Sn3CoNi12 (P4/mmm)

This crystal was derived from Mn3CoNi12 (P4/mmm) by replacing Mn by Sn.

We optimised the atoms and lattice with plane-wave r2SCAN in VASP, keeping the symmetry. We then ran vdW-DF2 (VASP) on the result. For comparison we relaxed it with PBEsol (VASP) and the machine-learned potential SevenNet-0.

Computing times, on virtual CPUs of a shared AMD EPYC server
Method | k-points | One run
r2SCAN (VASP) | 9×9×2 | not given
r2SCAN (GPAW) | 9×9×2 | 59 min on 8 CPUs
PBEsol (VASP) | 9×9×2 | not given
vdW-DF2 (VASP) | 9×9×2 | not given
SevenNet-0 | n/a | under 1 s on 1 CPU
PBEsol+DMFT (w2dynamics) | 10×10×2 | not given
One run is the wall time to compute the 16-atom cell from scratch, at fixed geometry with those k-points, plus any analysis of its bands, orbitals and charges, which differs between methods. DMFT's k-points and times are for primitive cells, which can have fewer atoms, and one run covers its bands and all the iterations of its loop.

r2SCAN tends to overstate a metal's moments. vdW-DF2 is the second nonlocal van der Waals functional, made for molecules. The density of states is a broadened average over interpolated bands, and can be 20% or more from the value at the Fermi level itself. The spins were started parallel, and another order may lie lower.

Tetragonal, P4/mmm (No. 123), with a = 3.663 Å, c = 14.456 Å
Sn 1a (0, 0, 0), 2g (0, 0, 0.2576)
Co 1b (0, 0, 1/2)
Ni 1c (1/2, 1/2, 0), 1d (1/2, 1/2, 1/2), 2h (1/2, 1/2, 0.2573), 4i (0, 1/2, 0.1289), 4i (0, 1/2, 0.3883)

At 0 K, SevenNet-0 finds no imaginary vibration in a supercell of 64 atoms.

Property | Method and value
Formation energy (eV/atom) | r2SCAN gives −0.087, PBEsol gives −0.151, SevenNet-0 gives −0.124
Spin moment per atom (μB) | r2SCAN gives 0.33, PBEsol gives 0.29, vdW-DF2 gives 0.27
Volume per atom (Å³) | r2SCAN gives 12.12, PBEsol gives 11.95, SevenNet-0 gives 12.41
Bulk modulus (GPa) | SevenNet-0 gives 185
Density of states within 0.4 eV of E_F (states/eV per atom) | r2SCAN gives 0.81, PBEsol gives 0.95, vdW-DF2 gives 0.96

It has no band gap in r2SCAN, and the states at the Fermi level are mainly Ni d. Dynamical mean-field theory (PBEsol+DMFT in w2dynamics; U = 7.3 eV and J = 0.88 eV on Co d; U = 8.5 eV and J = 0.93 eV on Ni d) describes the paramagnet at 600 K. Such results depend on U and J. The paramagnet is a metal whose carriers scatter off the localised d electrons of Co, so no mass enhancement is given. It has unscreened d moments of up to 1.5 μB.